Computed properties of Bi2RuFeO6 (C2/m)

The starting structure is that of BiFeO3 (R-3m), with 1/2 of the Fe replaced by Ru in one ordered arrangement.

Method
VASP relaxed the cell in PBE, with PBE PAW potentials (O, Fe, Ru_pv, Bi_d), a 520 eV cutoff, Gaussian smearing of 0.1 eV. That geometry also served for the hybrid HSE03 (VASP). A copy was also relaxed with the machine-learned potential MACE-MPA-0.

Computing times, on virtual CPUs of a shared server
Method | k-points | One run
PBE (VASP) | 8×8×4 | 3.7 min on 12 CPUs
r2SCAN (VASP) | 8×8×4 | 13 min on 8 CPUs
HSE03 (VASP) | 5×5×2 | 45 min on 16 CPUs
MACE-MPA-0 | n/a | under 1 s on 1 CPU
One run is the wall time to compute the 10-atom cell from scratch, at fixed geometry with those k-points, plus any analysis of its bands, orbitals and charges, which differs between methods.

A machine-learned potential finds that this structure, once disturbed, distorts and gains at least 137 meV per atom. The spins were started parallel, and another order may lie lower.

Structure
data_Bi2RuFeO6
_symmetry_space_group_name_H-M 'C2/m'
_symmetry_Int_Tables_number 12
_cell_length_a 5.826
_cell_length_b 5.413
_cell_length_c 8.126
_cell_angle_alpha 90
_cell_angle_beta 90.29
_cell_angle_gamma 90
loop_
_atom_site_label
_atom_site_fract_x
_atom_site_fract_y
_atom_site_fract_z
O1 0.25 0.25 0.5
O2 0.5327 0 0.2524
O3 0.25 0.25 0
Fe1 0 0.5 0
Ru1 0 0.5 0.5
Bi1 0.0909 0 0.7654

Properties
Property | Method and value
Formation energy (eV/atom) | PBE gives −0.943
Spin moment per atom (μB) | PBE gives 0.52, HSE03 gives 0.60
Volume per atom (Å³) | PBE gives 12.81, MACE-MPA-0 gives 13.07
Bulk modulus (GPa) | MACE-MPA-0 gives 106

It has no band gap in PBE, and the states at the Fermi level are mainly Fe d and Ru d.

Stability
At 0 K, MACE-MPA-0 finds it unstable, with imaginary vibration at the zone centre (down to 189i cm⁻¹).